Relaxed structures: VMo2

One point defect at a time was put into VMo2: Mo vacancy; H interstitial; C interstitial. The perfect cell has 27 atoms. Its lattice was held, and the atoms relaxed.

A neutral Mo vacancy in VMo2 (I4/mmm), 27-atom cell, relaxed in r2SCAN:
{"group": "I4mm", "cell": {"a": 9.274, "c": 9.27}, "sites": [["Mo", "2a", 0, 0, 0.9991], ["Mo", "8c", 0.1624, 0.1624, 0.4977], ["Mo", "8c", 0.168, 0.168, 0.8318], ["Mo", "8d", 0, 0.3321, 0.0029], ["Mo", "8d", 0, 0.3341, 0.3329], ["V", "2a", 0, 0, 0.6678], ["V", "8c", 0.1639, 0.1639, 0.1694], ["V", "8d", 0, 0.3317, 0.6656]]}

A neutral Mo vacancy in VMo2 (I4/mmm), 27-atom cell, relaxed in PBEsol:
{"group": "I4mm", "cell": {"a": 9.212, "c": 9.208}, "sites": [["Mo", "2a", 0, 0, 0.9996], ["Mo", "8c", 0.1628, 0.1628, 0.4984], ["Mo", "8c", 0.1679, 0.1679, 0.8315], ["Mo", "8d", 0, 0.3322, 0.0031], ["Mo", "8d", 0, 0.334, 0.3327], ["V", "2a", 0, 0, 0.6677], ["V", "8c", 0.1646, 0.1646, 0.1687], ["V", "8d", 0, 0.3319, 0.6658]]}

A neutral H interstitial in VMo2 (I4/mmm), 27-atom cell, relaxed in r2SCAN:
{"group": "Imm2", "cell": {"a": 9.27, "b": 9.274, "c": 9.274}, "sites": [["H", "2b", 0, 0.5, 0.3992], ["Mo", "4c", 0.1656, 0.5, 0.8316], ["Mo", "4c", 0.1666, 0.5, 0.164], ["Mo", "4c", 0.1697, 0.5, 0.5003], ["Mo", "8e", 0.1655, 0.1668, 0.8313], ["Mo", "8e", 0.1655, 0.1665, 0.1649], ["Mo", "8e", 0.1659, 0.1665, 0.4982], ["V", "2a", 0, 0, 0.3317], ["V", "2a", 0, 0, 0.665], ["V", "2a", 0, 0, 0.998], ["V", "4d", 0, 0.3252, 0.3277], ["V", "4d", 0, 0.3324, 0.6657], ["V", "4d", 0, 0.3335, 0.9978]]}

A neutral H interstitial in VMo2 (I4/mmm), 27-atom cell, relaxed in PBEsol:
{"group": "Imm2", "cell": {"a": 9.208, "b": 9.212, "c": 9.212}, "sites": [["H", "2b", 0, 0.5, 0.3968], ["Mo", "4c", 0.1653, 0.5, 0.8318], ["Mo", "4c", 0.1663, 0.5, 0.1643], ["Mo", "4c", 0.1695, 0.5, 0.5006], ["Mo", "8e", 0.1652, 0.1669, 0.8314], ["Mo", "8e", 0.1653, 0.1665, 0.165], ["Mo", "8e", 0.1657, 0.1664, 0.4984], ["V", "2a", 0, 0, 0.3318], ["V", "2a", 0, 0, 0.6651], ["V", "2a", 0, 0, 0.9981], ["V", "4d", 0, 0.3244, 0.3276], ["V", "4d", 0, 0.3324, 0.6656], ["V", "4d", 0, 0.3335, 0.9978]]}

A neutral C interstitial in VMo2 (I4/mmm), 27-atom cell, relaxed in r2SCAN:
{"group": "Immm", "cell": {"a": 9.27, "b": 9.274, "c": 9.274}, "sites": [["C", "2c", 0, 0, 0.5], ["Mo", "4e", 0.1647, 0.5, 0.5], ["Mo", "8m", 0.1654, 0.5, 0.1681], ["Mo", "8n", 0.1627, 0.1636, 0.5], ["Mo", "16o", 0.1681, 0.169, 0.164], ["V", "2a", 0, 0, 0], ["V", "4g", 0, 0.3342, 0], ["V", "4i", 0, 0, 0.2969], ["V", "8l", 0, 0.3336, 0.3315]]}

A neutral C interstitial in VMo2 (I4/mmm), 27-atom cell, relaxed in PBEsol:
{"group": "Immm", "cell": {"a": 9.208, "b": 9.212, "c": 9.212}, "sites": [["C", "2c", 0, 0, 0.5], ["Mo", "4e", 0.1643, 0.5, 0.5], ["Mo", "8m", 0.165, 0.5, 0.1682], ["Mo", "8n", 0.1623, 0.1636, 0.5], ["Mo", "16o", 0.1679, 0.1691, 0.164], ["V", "2a", 0, 0, 0], ["V", "4g", 0, 0.3343, 0], ["V", "4i", 0, 0, 0.2962], ["V", "8l", 0, 0.3336, 0.3314]]}
